Relaxed structures: ScGaZnO4

Biaxial strain was applied to ScGaZnO4 in the (0001) plane. Positive strain is tensile. Indices refer to the conventional cell of the ordered crystal (R3m). The atoms and the rest of the lattice relaxed, so that the only stress is the imposed one.

ScGaZnO4 (R3m), relaxed in rVV10 (VASP):
{"group": "R3m", "cell": {"a": 3.32, "c": 25.965}, "sites": [["Ga", "3a", 0, 0, 0.4324], ["O", "3a", 0, 0, 0.1004], ["O", "3a", 0, 0, 0.3549], ["O", "3a", 0, 0, 0.5095], ["O", "3a", 0, 0, 0.9204], ["Sc", "3a", 0, 0, 0.2143], ["Zn", "3a", 0, 0, 0.9968]]}

ScGaZnO4 (R3m), relaxed in MS-PBEl (VASP):
{"group": "R3m", "cell": {"a": 3.307, "c": 25.741}, "sites": [["Ga", "3a", 0, 0, 0.4322], ["O", "3a", 0, 0, 0.0995], ["O", "3a", 0, 0, 0.3552], ["O", "3a", 0, 0, 0.5087], ["O", "3a", 0, 0, 0.9208], ["Sc", "3a", 0, 0, 0.2144], ["Zn", "3a", 0, 0, 0.9979]]}

ScGaZnO4 (R3m), relaxed in LDA (CP2K):
{"group": "R3m", "cell": {"a": 3.247, "c": 25.279}, "sites": [["Ga", "3a", 0, 0, 0.5676], ["O", "3a", 0, 0, 0.0795], ["O", "3a", 0, 0, 0.4904], ["O", "3a", 0, 0, 0.6453], ["O", "3a", 0, 0, 0.8998], ["Sc", "3a", 0, 0, 0.7856], ["Zn", "3a", 0, 0, 0.0031]]}

ScGaZnO4 (R3m), -0.75% biaxial strain in the (0001) plane, relaxed in r2SCAN (our DFT code):
{"group": "R3m", "cell": {"a": 3.247, "c": 25.692}, "sites": [["Ga", "3a", 0, 0, 0.5678], ["O", "3a", 0, 0, 0.0789], ["O", "3a", 0, 0, 0.4912], ["O", "3a", 0, 0, 0.6447], ["O", "3a", 0, 0, 0.9004], ["Sc", "3a", 0, 0, 0.7855], ["Zn", "3a", 0, 0, 0.0028]]}

ScGaZnO4 (R3m), -0.75% biaxial strain in the (0001) plane, relaxed in PBEsol (our DFT code):
{"group": "R3m", "cell": {"a": 3.245, "c": 25.641}, "sites": [["Ga", "3a", 0, 0, 0.4322], ["O", "3a", 0, 0, 0.1], ["O", "3a", 0, 0, 0.3551], ["O", "3a", 0, 0, 0.5092], ["O", "3a", 0, 0, 0.9209], ["Sc", "3a", 0, 0, 0.2145], ["Zn", "3a", 0, 0, 0.9968]]}

ScGaZnO4 (R3m), -0.75% biaxial strain in the (0001) plane, relaxed in rVV10 (VASP):
{"group": "R3m", "cell": {"a": 3.295, "c": 26.138}, "sites": [["Ga", "3a", 0, 0, 0.5677], ["O", "3a", 0, 0, 0.0794], ["O", "3a", 0, 0, 0.4907], ["O", "3a", 0, 0, 0.6448], ["O", "3a", 0, 0, 0.8996], ["Sc", "3a", 0, 0, 0.7857], ["Zn", "3a", 0, 0, 0.0036]]}

ScGaZnO4 (R3m), -0.75% biaxial strain in the (0001) plane, relaxed in MS-PBEl (VASP):
{"group": "R3m", "cell": {"a": 3.281, "c": 25.961}, "sites": [["Ga", "3a", 0, 0, 0.4323], ["O", "3a", 0, 0, 0.0999], ["O", "3a", 0, 0, 0.3555], ["O", "3a", 0, 0, 0.5087], ["O", "3a", 0, 0, 0.9209], ["Sc", "3a", 0, 0, 0.2143], ["Zn", "3a", 0, 0, 0.997]]}

ScGaZnO4 (R3m), -0.75% biaxial strain in the (0001) plane, relaxed in LDA (CP2K):
{"group": "R3m", "cell": {"a": 3.223, "c": 25.454}, "sites": [["Ga", "3a", 0, 0, 0.4323], ["O", "3a", 0, 0, 0.1002], ["O", "3a", 0, 0, 0.355], ["O", "3a", 0, 0, 0.5094], ["O", "3a", 0, 0, 0.9207], ["Sc", "3a", 0, 0, 0.2144], ["Zn", "3a", 0, 0, 0.9966]]}

ScGaZnO4 (R3m), +0.75% biaxial strain in the (0001) plane, relaxed in r2SCAN (our DFT code):
{"group": "R3m", "cell": {"a": 3.296, "c": 25.34}, "sites": [["Ga", "3a", 0, 0, 0.5678], ["O", "3a", 0, 0, 0.0793], ["O", "3a", 0, 0, 0.491], ["O", "3a", 0, 0, 0.6452], ["O", "3a", 0, 0, 0.9005], ["Sc", "3a", 0, 0, 0.7856], ["Zn", "3a", 0, 0, 0.0021]]}

ScGaZnO4 (R3m), +0.75% biaxial strain in the (0001) plane, relaxed in PBEsol (our DFT code):
{"group": "R3m", "cell": {"a": 3.294, "c": 25.283}, "sites": [["Ga", "3a", 0, 0, 0.4323], ["O", "3a", 0, 0, 0.0999], ["O", "3a", 0, 0, 0.3546], ["O", "3a", 0, 0, 0.5095], ["O", "3a", 0, 0, 0.9204], ["Sc", "3a", 0, 0, 0.2144], ["Zn", "3a", 0, 0, 0.9975]]}

ScGaZnO4 (R3m), +0.75% biaxial strain in the (0001) plane, relaxed in rVV10 (VASP):
{"group": "R3m", "cell": {"a": 3.345, "c": 25.79}, "sites": [["Ga", "3a", 0, 0, 0.5676], ["O", "3a", 0, 0, 0.0798], ["O", "3a", 0, 0, 0.4904], ["O", "3a", 0, 0, 0.6453], ["O", "3a", 0, 0, 0.8996], ["Sc", "3a", 0, 0, 0.7858], ["Zn", "3a", 0, 0, 0.0029]]}

ScGaZnO4 (R3m), +0.75% biaxial strain in the (0001) plane, relaxed in MS-PBEl (VASP):
{"group": "R3m", "cell": {"a": 3.331, "c": 25.569}, "sites": [["Ga", "3a", 0, 0, 0.5677], ["O", "3a", 0, 0, 0.0795], ["O", "3a", 0, 0, 0.4911], ["O", "3a", 0, 0, 0.645], ["O", "3a", 0, 0, 0.9003], ["Sc", "3a", 0, 0, 0.7858], ["Zn", "3a", 0, 0, 0.0021]]}

ScGaZnO4 (R3m), +0.75% biaxial strain in the (0001) plane, relaxed in LDA (CP2K):
{"group": "R3m", "cell": {"a": 3.272, "c": 25.097}, "sites": [["Ga", "3a", 0, 0, 0.5676], ["O", "3a", 0, 0, 0.0797], ["O", "3a", 0, 0, 0.4903], ["O", "3a", 0, 0, 0.6456], ["O", "3a", 0, 0, 0.8998], ["Sc", "3a", 0, 0, 0.7857], ["Zn", "3a", 0, 0, 0.0027]]}

ScGaZnO4 (R3m), +1.5% biaxial strain in the (0001) plane, relaxed in r2SCAN (our DFT code):
{"group": "R3m", "cell": {"a": 3.32, "c": 25.16}, "sites": [["Ga", "3a", 0, 0, 0.4322], ["O", "3a", 0, 0, 0.0995], ["O", "3a", 0, 0, 0.3545], ["O", "3a", 0, 0, 0.5092], ["O", "3a", 0, 0, 0.9205], ["Sc", "3a", 0, 0, 0.2144], ["Zn", "3a", 0, 0, 0.9983]]}

ScGaZnO4 (R3m), +1.5% biaxial strain in the (0001) plane, relaxed in PBEsol (our DFT code):
{"group": "R3m", "cell": {"a": 3.318, "c": 25.101}, "sites": [["Ga", "3a", 0, 0, 0.5677], ["O", "3a", 0, 0, 0.0798], ["O", "3a", 0, 0, 0.4904], ["O", "3a", 0, 0, 0.6457], ["O", "3a", 0, 0, 0.9001], ["Sc", "3a", 0, 0, 0.7857], ["Zn", "3a", 0, 0, 0.0021]]}

ScGaZnO4 (R3m), +1.5% biaxial strain in the (0001) plane, relaxed in rVV10 (VASP):
{"group": "R3m", "cell": {"a": 3.37, "c": 25.613}, "sites": [["Ga", "3a", 0, 0, 0.4324], ["O", "3a", 0, 0, 0.1004], ["O", "3a", 0, 0, 0.3544], ["O", "3a", 0, 0, 0.5098], ["O", "3a", 0, 0, 0.92], ["Sc", "3a", 0, 0, 0.2141], ["Zn", "3a", 0, 0, 0.9974]]}

ScGaZnO4 (R3m), +1.5% biaxial strain in the (0001) plane, relaxed in MS-PBEl (VASP):
{"group": "R3m", "cell": {"a": 3.356, "c": 25.382}, "sites": [["Ga", "3a", 0, 0, 0.5676], ["O", "3a", 0, 0, 0.0798], ["O", "3a", 0, 0, 0.4909], ["O", "3a", 0, 0, 0.6452], ["O", "3a", 0, 0, 0.9001], ["Sc", "3a", 0, 0, 0.786], ["Zn", "3a", 0, 0, 0.002]]}

ScGaZnO4 (R3m), +1.5% biaxial strain in the (0001) plane, relaxed in LDA (CP2K):
{"group": "R3m", "cell": {"a": 3.296, "c": 24.915}, "sites": [["Ga", "3a", 0, 0, 0.5676], ["O", "3a", 0, 0, 0.0799], ["O", "3a", 0, 0, 0.4901], ["O", "3a", 0, 0, 0.6459], ["O", "3a", 0, 0, 0.8998], ["Sc", "3a", 0, 0, 0.7858], ["Zn", "3a", 0, 0, 0.0024]]}

ScGaZnO4 (R3m), +1.5% biaxial strain in the (0001) plane, other dimensions held, relaxed in r2SCAN (our DFT code):
{"group": "R3m", "cell": {"a": 3.32, "c": 25.518}, "sites": [["Ga", "3a", 0, 0, 0.4323], ["O", "3a", 0, 0, 0.0995], ["O", "3a", 0, 0, 0.3549], ["O", "3a", 0, 0, 0.509], ["O", "3a", 0, 0, 0.9206], ["Sc", "3a", 0, 0, 0.2143], ["Zn", "3a", 0, 0, 0.9979]]}

ScGaZnO4 (R3m), +1.5% biaxial strain in the (0001) plane, other dimensions held, relaxed in PBEsol (our DFT code):
{"group": "R3m", "cell": {"a": 3.318, "c": 25.463}, "sites": [["Ga", "3a", 0, 0, 0.5676], ["O", "3a", 0, 0, 0.0797], ["O", "3a", 0, 0, 0.4905], ["O", "3a", 0, 0, 0.6453], ["O", "3a", 0, 0, 0.9], ["Sc", "3a", 0, 0, 0.7858], ["Zn", "3a", 0, 0, 0.0025]]}

ScGaZnO4 (R3m), +1.5% biaxial strain in the (0001) plane, other dimensions held, relaxed in rVV10 (VASP):
{"group": "R3m", "cell": {"a": 3.37, "c": 25.965}, "sites": [["Ga", "3a", 0, 0, 0.4324], ["O", "3a", 0, 0, 0.1005], ["O", "3a", 0, 0, 0.3548], ["O", "3a", 0, 0, 0.5096], ["O", "3a", 0, 0, 0.9201], ["Sc", "3a", 0, 0, 0.2141], ["Zn", "3a", 0, 0, 0.9971]]}

ScGaZnO4 (R3m), +1.5% biaxial strain in the (0001) plane, other dimensions held, relaxed in MS-PBEl (VASP):
{"group": "R3m", "cell": {"a": 3.356, "c": 25.762}, "sites": [["Ga", "3a", 0, 0, 0.5675], ["O", "3a", 0, 0, 0.0797], ["O", "3a", 0, 0, 0.4911], ["O", "3a", 0, 0, 0.6448], ["O", "3a", 0, 0, 0.9001], ["Sc", "3a", 0, 0, 0.786], ["Zn", "3a", 0, 0, 0.0022]]}

ScGaZnO4 (R3m), +1.5% biaxial strain in the (0001) plane, other dimensions held, relaxed in LDA (CP2K):
{"group": "R3m", "cell": {"a": 3.296, "c": 25.278}, "sites": [["Ga", "3a", 0, 0, 0.5676], ["O", "3a", 0, 0, 0.0798], ["O", "3a", 0, 0, 0.4903], ["O", "3a", 0, 0, 0.6454], ["O", "3a", 0, 0, 0.8998], ["Sc", "3a", 0, 0, 0.7858], ["Zn", "3a", 0, 0, 0.0027]]}
